Relaxed structures: SnGe4C

Hydrostatic pressure was applied to SnGe4C. The atoms and the lattice relaxed at each pressure.

SnGe4C (I-4m2), relaxed in SOGGA (VASP):
{"group": "I-4m2", "cell": {"a": 3.803, "c": 16.735}, "sites": [["C", "2a", 0, 0, 0], ["Ge", "4e", 0, 0, 0.3521], ["Ge", "4f", 0, 0.5, 0.0603], ["Sn", "2d", 0, 0.5, 0.75]]}

SnGe4C (I-4m2), relaxed in WC (GPAW):
{"group": "I-4m2", "cell": {"a": 3.829, "c": 16.82}, "sites": [["C", "2a", 0, 0, 0], ["Ge", "4e", 0, 0, 0.3516], ["Ge", "4f", 0, 0.5, 0.0607], ["Sn", "2d", 0, 0.5, 0.75]]}

SnGe4C (I-4m2), relaxed in HSE06 (our DFT code):
{"group": "I-4m2", "cell": {"a": 3.84, "c": 16.692}, "sites": [["C", "2a", 0, 0, 0], ["Ge", "4e", 0, 0, 0.3506], ["Ge", "4f", 0, 0.5, 0.0624], ["Sn", "2d", 0, 0.5, 0.75]]}

SnGe4C (I-4m2), relaxed in LDA (CP2K):
{"group": "I-4m2", "cell": {"a": 3.777, "c": 16.41}, "sites": [["C", "2a", 0, 0, 0], ["Ge", "4e", 0, 0, 0.3505], ["Ge", "4f", 0, 0.5, 0.0624], ["Sn", "2d", 0, 0.5, 0.75]]}

SnGe4C (I-4m2), at 1 GPa, relaxed in r2SCAN (our DFT code):
{"group": "I-4m2", "cell": {"a": 3.829, "c": 16.665}, "sites": [["C", "2a", 0, 0, 0], ["Ge", "4e", 0, 0, 0.3509], ["Ge", "4f", 0, 0.5, 0.0623], ["Sn", "2d", 0, 0.5, 0.75]]}

SnGe4C (I-4m2), at 1 GPa, relaxed in PBEsol (our DFT code):
{"group": "I-4m2", "cell": {"a": 3.807, "c": 16.725}, "sites": [["C", "2a", 0, 0, 0], ["Ge", "4e", 0, 0, 0.3518], ["Ge", "4f", 0, 0.5, 0.0607], ["Sn", "2d", 0, 0.5, 0.75]]}

SnGe4C (I-4m2), at 1 GPa, relaxed in SOGGA (VASP):
{"group": "I-4m2", "cell": {"a": 3.787, "c": 16.673}, "sites": [["C", "2a", 0, 0, 0], ["Ge", "4e", 0, 0, 0.3522], ["Ge", "4f", 0, 0.5, 0.0602], ["Sn", "2d", 0, 0.5, 0.75]]}

SnGe4C (I-4m2), at 1 GPa, relaxed in WC (GPAW):
{"group": "I-4m2", "cell": {"a": 3.812, "c": 16.752}, "sites": [["C", "2a", 0, 0, 0], ["Ge", "4e", 0, 0, 0.3516], ["Ge", "4f", 0, 0.5, 0.0606], ["Sn", "2d", 0, 0.5, 0.75]]}

SnGe4C (I-4m2), at 1 GPa, relaxed in HSE06 (our DFT code):
{"group": "I-4m2", "cell": {"a": 3.824, "c": 16.634}, "sites": [["C", "2a", 0, 0, 0], ["Ge", "4e", 0, 0, 0.3506], ["Ge", "4f", 0, 0.5, 0.0623], ["Sn", "2d", 0, 0.5, 0.75]]}

SnGe4C (I-4m2), at 1 GPa, relaxed in LDA (CP2K):
{"group": "I-4m2", "cell": {"a": 3.763, "c": 16.349}, "sites": [["C", "2a", 0, 0, 0], ["Ge", "4e", 0, 0, 0.3505], ["Ge", "4f", 0, 0.5, 0.0623], ["Sn", "2d", 0, 0.5, 0.75]]}

SnGe4C (I-4m2), at 2 GPa, relaxed in r2SCAN (our DFT code):
{"group": "I-4m2", "cell": {"a": 3.813, "c": 16.605}, "sites": [["C", "2a", 0, 0, 0], ["Ge", "4e", 0, 0, 0.351], ["Ge", "4f", 0, 0.5, 0.0622], ["Sn", "2d", 0, 0.5, 0.75]]}

SnGe4C (I-4m2), at 2 GPa, relaxed in PBEsol (our DFT code):
{"group": "I-4m2", "cell": {"a": 3.792, "c": 16.663}, "sites": [["C", "2a", 0, 0, 0], ["Ge", "4e", 0, 0, 0.3519], ["Ge", "4f", 0, 0.5, 0.0606], ["Sn", "2d", 0, 0.5, 0.75]]}

SnGe4C (I-4m2), at 2 GPa, relaxed in SOGGA (VASP):
{"group": "I-4m2", "cell": {"a": 3.772, "c": 16.615}, "sites": [["C", "2a", 0, 0, 0], ["Ge", "4e", 0, 0, 0.3523], ["Ge", "4f", 0, 0.5, 0.06], ["Sn", "2d", 0, 0.5, 0.75]]}

SnGe4C (I-4m2), at 2 GPa, relaxed in WC (GPAW):
{"group": "I-4m2", "cell": {"a": 3.797, "c": 16.689}, "sites": [["C", "2a", 0, 0, 0], ["Ge", "4e", 0, 0, 0.3517], ["Ge", "4f", 0, 0.5, 0.0605], ["Sn", "2d", 0, 0.5, 0.75]]}

SnGe4C (I-4m2), at 2 GPa, relaxed in HSE06 (our DFT code):
{"group": "I-4m2", "cell": {"a": 3.809, "c": 16.576}, "sites": [["C", "2a", 0, 0, 0], ["Ge", "4e", 0, 0, 0.3507], ["Ge", "4f", 0, 0.5, 0.0621], ["Sn", "2d", 0, 0.5, 0.75]]}

SnGe4C (I-4m2), at 2 GPa, relaxed in LDA (CP2K):
{"group": "I-4m2", "cell": {"a": 3.749, "c": 16.289}, "sites": [["C", "2a", 0, 0, 0], ["Ge", "4e", 0, 0, 0.3506], ["Ge", "4f", 0, 0.5, 0.0623], ["Sn", "2d", 0, 0.5, 0.75]]}

SnGe4C (I-4m2), at 3 GPa, relaxed in r2SCAN (our DFT code):
{"group": "I-4m2", "cell": {"a": 3.799, "c": 16.548}, "sites": [["C", "2a", 0, 0, 0], ["Ge", "4e", 0, 0, 0.351], ["Ge", "4f", 0, 0.5, 0.0621], ["Sn", "2d", 0, 0.5, 0.75]]}

SnGe4C (I-4m2), at 3 GPa, relaxed in PBEsol (our DFT code):
{"group": "I-4m2", "cell": {"a": 3.777, "c": 16.606}, "sites": [["C", "2a", 0, 0, 0], ["Ge", "4e", 0, 0, 0.3519], ["Ge", "4f", 0, 0.5, 0.0605], ["Sn", "2d", 0, 0.5, 0.75]]}

SnGe4C (I-4m2), at 3 GPa, relaxed in SOGGA (VASP):
{"group": "I-4m2", "cell": {"a": 3.758, "c": 16.557}, "sites": [["C", "2a", 0, 0, 0], ["Ge", "4e", 0, 0, 0.3523], ["Ge", "4f", 0, 0.5, 0.0599], ["Sn", "2d", 0, 0.5, 0.75]]}

SnGe4C (I-4m2), at 3 GPa, relaxed in WC (GPAW):
{"group": "I-4m2", "cell": {"a": 3.783, "c": 16.63}, "sites": [["C", "2a", 0, 0, 0], ["Ge", "4e", 0, 0, 0.3517], ["Ge", "4f", 0, 0.5, 0.0604], ["Sn", "2d", 0, 0.5, 0.75]]}

SnGe4C (I-4m2), at 3 GPa, relaxed in HSE06 (our DFT code):
{"group": "I-4m2", "cell": {"a": 3.795, "c": 16.522}, "sites": [["C", "2a", 0, 0, 0], ["Ge", "4e", 0, 0, 0.3508], ["Ge", "4f", 0, 0.5, 0.062], ["Sn", "2d", 0, 0.5, 0.75]]}

SnGe4C (I-4m2), at 3 GPa, relaxed in LDA (CP2K):
{"group": "I-4m2", "cell": {"a": 3.736, "c": 16.234}, "sites": [["C", "2a", 0, 0, 0], ["Ge", "4e", 0, 0, 0.3506], ["Ge", "4f", 0, 0.5, 0.0622], ["Sn", "2d", 0, 0.5, 0.75]]}
